Trigonal CdY2SiO6 from first principles

CdY2SiO6 was derived from MgLa2GeO6 (R3) by replacing Ge by Si, then replacing Mg by Cd, then replacing La by Y.

Method
Our DFT code relaxed the cell in HSE06, with our DFT code's soft PAW datasets, plane waves to 420 eV, Gaussian smearing of 0.02 eV. A copy was also relaxed with r2SCAN (our DFT code), the machine-learned potential SevenNet-l3i5 and PBEsol (our DFT code).

Computing times, on virtual CPUs of a shared AMD EPYC server
Method | k-points | One run
HSE06 (our DFT code) | 6×6×6 | 78 s on 2 CPUs
PBEsol (our DFT code) | 6×6×6 | 21 s on 1 CPU
r2SCAN (our DFT code) | 6×6×6 | 33 s on 1 CPU
r2SCAN (our DFT code, second run) | 6×6×6 | 15 s on 1 CPU
sX-LDA (VASP) | 3×3×3 | not given
G0W0@PBEsol (VASP) | 4×4×4 | not given
evGW0@PBEsol (VASP) | 2×2×2 | not given
G0W0+BSE (VASP) | 5×5×5 | not given
SevenNet-l3i5 | n/a | under 1 s on 1 CPU
One run is the wall time to compute the 10-atom cell from scratch, at fixed geometry with those k-points, plus any analysis of its bands, orbitals and charges, which differs between methods. The time of a method with +BSE in its name includes its semilocal bands and screening, but not the run whose gap it borrows.

Structure
The crystal is trigonal (R-3). Its primitive cell in extended XYZ format, in Å:
10
Lattice="2.7871 1.6091 4.3189 -2.7871 1.6091 4.3189 0 -3.2182 4.3189" pbc="T T T"
O -0.847 2.033 6.421
O -1.337 -1.75 6.421
O 2.184 -0.283 6.421
O -1.45 0.141 8.633
O 0.603 -1.326 8.633
O 0.847 1.186 8.633
Cd 0 0 3.208
Si 0 0 9.686
Y 0 0 12.657
Y 0 0 6.716

Y has 6 O at 2.22 to 2.41 Å; Cd has 6 O at 2.27 Å; Si has 6 O at 1.80 Å.

Properties
Band gap (eV): HSE06 gives 5.22, r2SCAN gives 4.26, PBEsol gives 3.54
Formation energy (eV/atom): HSE06 gives −2.842, r2SCAN gives −2.998, SevenNet-l3i5 gives −2.694, PBEsol gives −2.823
Volume per atom (Å³): HSE06 gives 11.62, r2SCAN gives 11.62, SevenNet-l3i5 gives 12.17, PBEsol gives 11.56
Mean static permittivity: PBEsol gives 17.4
Bulk modulus (GPa): SevenNet-l3i5 gives 129, PBEsol gives 143
Harmonic-mean electron mass (m_e): r2SCAN gives 0.475, PBEsol gives 0.462
Long-wavelength refractive index: PBEsol gives 2.11

In HSE06 the gap is indirect. The self-consistent evGW0@PBEsol in the program VASP gives a band gap of 5.33 eV. Excitons were added by the Bethe-Salpeter equation (G0W0+BSE, in VASP), on PBEsol bands moved rigidly to the gap of G0W0@PBEsol. The equation's k-mesh and limited bands can put its refractive index 5% off, or 10% near the absorption edge. Too narrow a borrowed gap puts the excitons too low by as much, and an index too high. In G0W0+BSE, the mean refractive index at 589 nm is 2.13.

Stability
At 0 K, HSE06 finds no imaginary vibration at the zone centre.